Relaxed structures: ScRhNiIn

In ScRhNiIn, a fraction x of the Sc atoms was replaced by Y. Every composition used one cell of 12 atoms with 3 of these sites, and the atoms and the lattice relaxed.

ScRhNiIn (Imm2), relaxed in r2SCAN (our DFT code) (doubtful: a reported test of magnetic order or of stability may not show what is said of it):
{"group": "Imm2", "cell": {"a": 4.534, "b": 4.537, "c": 6.162}, "sites": [["In", "2a", 0, 0, 0.5], ["Ni", "2b", 0, 0.5, 0.7501], ["Rh", "2b", 0, 0.5, 0.2499], ["Sc", "2a", 0, 0, 0]]}

ScRhNiIn (Imm2), relaxed in PBEsol (our DFT code) (doubtful: a reported test of magnetic order or of stability may not show what is said of it):
{"group": "Imm2", "cell": {"a": 4.502, "b": 4.505, "c": 6.137}, "sites": [["In", "2a", 0, 0, 0.5], ["Ni", "2b", 0, 0.5, 0.2499], ["Rh", "2b", 0, 0.5, 0.7501], ["Sc", "2a", 0, 0, 0]]}

ScRhNiIn (Imm2), relaxed in SG4 (VASP):
{"group": "Imm2", "cell": {"a": 4.484, "b": 4.486, "c": 6.214}, "sites": [["In", "2a", 0, 0, 0.5], ["Ni", "2b", 0, 0.5, 0.2499], ["Rh", "2b", 0, 0.5, 0.7501], ["Sc", "2a", 0, 0, 0]]}

ScRhNiIn (Imm2), relaxed in HSE06 (our DFT code):
{"group": "Imm2", "cell": {"a": 4.567, "b": 4.568, "c": 6.081}, "sites": [["In", "2a", 0, 0, 0.5], ["Ni", "2b", 0, 0.5, 0.2499], ["Rh", "2b", 0, 0.5, 0.7501], ["Sc", "2a", 0, 0, 0]]}

YSc2Rh3Ni3In3 (Imm2), relaxed in PBEsol (our DFT code):
{"group": "Imm2", "cell": {"a": 4.531, "b": 13.588, "c": 6.277}, "sites": [["In", "2a", 0, 0, 0.5025], ["In", "4d", 0, 0.3356, 0.4987], ["Ni", "2b", 0, 0.5, 0.2325], ["Ni", "4d", 0, 0.1718, 0.2577], ["Rh", "2b", 0, 0.5, 0.7669], ["Rh", "4d", 0, 0.1714, 0.7426], ["Sc", "4d", 0, 0.3314, 0.9996], ["Y", "2a", 0, 0, 0.0008]]}

YSc2Rh3Ni3In3 (Imm2), relaxed in SG4 (VASP):
{"group": "Imm2", "cell": {"a": 4.527, "b": 13.576, "c": 6.307}, "sites": [["In", "2a", 0, 0, 0.4978], ["In", "4d", 0, 0.3353, 0.5012], ["Ni", "2b", 0, 0.5, 0.7668], ["Ni", "4d", 0, 0.1715, 0.7425], ["Rh", "2b", 0, 0.5, 0.234], ["Rh", "4d", 0, 0.171, 0.2571], ["Sc", "4d", 0, 0.3315, 0.0003], ["Y", "2a", 0, 0, 0.9993]]}

YSc2Rh3Ni3In3 (Imm2), relaxed in HSE06 (our DFT code):
{"group": "Imm2", "cell": {"a": 4.618, "b": 13.85, "c": 6.163}, "sites": [["In", "2a", 0, 0, 0.4976], ["In", "4d", 0, 0.335, 0.5013], ["Ni", "2b", 0, 0.5, 0.7643], ["Ni", "4d", 0, 0.1723, 0.7442], ["Rh", "2b", 0, 0.5, 0.2354], ["Rh", "4d", 0, 0.172, 0.2559], ["Sc", "4d", 0, 0.3327, 0.0003], ["Y", "2a", 0, 0, 0.9992]]}

Y2ScRh3Ni3In3 (Imm2), relaxed in PBEsol (our DFT code):
{"group": "Imm2", "cell": {"a": 4.574, "b": 13.746, "c": 6.355}, "sites": [["In", "2a", 0, 0, 0.5032], ["In", "4d", 0, 0.3303, 0.4982], ["Ni", "2b", 0, 0.5, 0.731], ["Ni", "4d", 0, 0.1594, 0.763], ["Rh", "2b", 0, 0.5, 0.2677], ["Rh", "4d", 0, 0.1602, 0.2381], ["Sc", "2a", 0, 0, 0.0007], ["Y", "4d", 0, 0.3355, 0.9994]]}

Y2ScRh3Ni3In3 (Imm2), relaxed in SG4 (VASP):
{"group": "Imm2", "cell": {"a": 4.573, "b": 13.736, "c": 6.374}, "sites": [["In", "2b", 0, 0.5, 0.4971], ["In", "4d", 0, 0.1694, 0.5016], ["Ni", "2a", 0, 0, 0.2682], ["Ni", "4d", 0, 0.34, 0.238], ["Rh", "2a", 0, 0, 0.7332], ["Rh", "4d", 0, 0.3392, 0.7609], ["Sc", "2b", 0, 0.5, 0.9995], ["Y", "4d", 0, 0.1646, 0.0005]]}

YRhNiIn (Imm2), relaxed in r2SCAN (our DFT code):
{"group": "Imm2", "cell": {"a": 4.63, "b": 4.631, "c": 6.554}, "sites": [["In", "2a", 0, 0, 0.5], ["Ni", "2b", 0, 0.5, 0.7501], ["Rh", "2b", 0, 0.5, 0.2499], ["Y", "2a", 0, 0, 0]]}

YRhNiIn (Imm2), relaxed in PBEsol (our DFT code):
{"group": "Imm2", "cell": {"a": 4.593, "b": 4.594, "c": 6.508}, "sites": [["In", "2a", 0, 0, 0.5], ["Ni", "2b", 0, 0.5, 0.7501], ["Rh", "2b", 0, 0.5, 0.25], ["Y", "2a", 0, 0, 0]]}

YRhNiIn (started in Imm2), relaxed in SG4 (VASP):
{"group": "I-4m2", "cell": {"a": 4.596, "c": 6.509}, "sites": [["In", "2a", 0, 0, 0], ["Ni", "2d", 0, 0.5, 0.75], ["Rh", "2c", 0, 0.5, 0.25], ["Y", "2b", 0, 0, 0.5]]}
